Relaxed structures: Ta2O5

The amount of P in Ta2O5 was varied, by putting it in place of one O atom (site 3 of 3) in cells of 28, 14 and 7 atoms. In each cell the atoms and the lattice relaxed.

P substituting for O (site 3 of 3) in Ta2O5 (Cmmm), 5% P, spin-polarized, relaxed in PBE (Quantum ESPRESSO):
{"group": "C2/m", "cell": {"a": 14.486, "b": 7.724, "c": 9.135, "beta": 125.83}, "sites": [["O", "2a", 0, 0, 0], ["O", "4i", 0.0183, 0, 0.3433], ["O", "4i", 0.0238, 0.5, 0.6519], ["O", "4i", 0.214, 0, 0.834], ["O", "4i", 0.2276, 0.5, 0.4735], ["O", "4i", 0.2424, 0.5, 0.8423], ["O", "8j", 0.1149, 0.2502, 0.9259], ["O", "8j", 0.1488, 0.2498, 0.5819], ["P", "2b", 0, 0.5, 0], ["Ta", "4i", 0.0949, 0, 0.9148], ["Ta", "4i", 0.1333, 0.5, 0.9267], ["Ta", "4i", 0.1363, 0.5, 0.5704], ["Ta", "4i", 0.1635, 0, 0.5749]]}

P substituting for O (site 3 of 3) in Ta2O5 (Cmmm), 10% P, spin-polarized, relaxed in PBE (Quantum ESPRESSO):
{"group": "C2/m", "cell": {"a": 7.486, "b": 7.709, "c": 7.569, "beta": 99.81}, "sites": [["O", "2d", 0, 0.5, 0.5], ["O", "4i", 0.1337, 0.5, 0.1524], ["O", "4i", 0.1525, 0, 0.1051], ["O", "8j", 0.1036, 0.2505, 0.7868], ["P", "2c", 0, 0, 0.5], ["Ta", "4i", 0.083, 0.5, 0.7552], ["Ta", "4i", 0.1006, 0, 0.8226]]}

P substituting for O (site 3 of 3) in Ta2O5 (Cmmm), 20% P, spin-polarized, relaxed in PBE (Quantum ESPRESSO):
7
Lattice="3.8645 0 -0.0301 0 3.8925 0 -1.8727 0 7.6607" pbc="T T T"
O 2.905 0 0.808
Ta 0.977 0 1.368
O 0.977 1.946 1.443
P 0.996 0 3.815
O 1.014 1.946 6.188
Ta 1.015 0 6.263
O -0.913 0 6.822
